B5P3As2 (C2)

This crystal was built from Ga5P3As2 (C2; itself made from GaP by substitution) by replacing Ga by B.

How was it computed?
Structure relaxed by r2SCAN in the program VASP. Also run on that structure: the hybrid HSE06@PBE (GPAW). Relaxed separately: PBEsol (VASP) and the machine-learned potential PET-MAD-S 1.6.

Computing times, on virtual CPUs of a shared Intel Xeon server
Method | k-points | One run
r2SCAN (VASP) | 7×7×5 | not given
PBEsol (VASP) | 7×7×5 | not given
r2SCAN+D3(BJ) (GPAW) | 7×7×5 | 7.1 min on 4 CPUs
HSE06@PBE (GPAW) | 4×4×3 | 3.2 min on 2 CPUs
PET-MAD-S 1.6 | n/a | under 1 s on 1 CPU
One run is the wall time to compute the 10-atom cell from scratch, at fixed geometry with those k-points, plus any analysis of its bands, orbitals and charges, which differs between methods.

The formation energy's elemental references include orthorhombic P.

What does the calculation predict?
Property | r2SCAN | HSE06@PBE | PBEsol | PET-MAD-S 1.6
Band gap (eV) | 1.39 | 1.88 | 1.07 | n/a
Formation energy (eV/atom) | −0.334 | n/a | −0.268 | −0.326
Volume per atom (Å³) | 12.42 | n/a | 12.33 | 12.42
Bulk modulus (GPa) | n/a | n/a | n/a | 155
Harmonic-mean hole mass (m_e) | 0.25 | n/a | 0.27 | n/a

In r2SCAN the gap is indirect; the valence edge is mainly B p and P p.

What is known of its stability?
At 0 K, PET-MAD-S 1.6 finds no imaginary vibration in a supercell of 80 atoms.

Where are the atoms?
The crystal is monoclinic, C2 (No. 5), with a = 10.349 Å, b = 4.632 Å, c = 7.319 Å, β = 135.0°. Its sites are P 4c (0.1023, 3/4, 0.304), 2b (0, 0.252, 1/2); B 2a (0, 0.977, 0), 4c (0.1960, 0.011, 0.589), 4c (0.4107, 0.000, 0.214); As 4c (0.2002, 0.249, 0.102).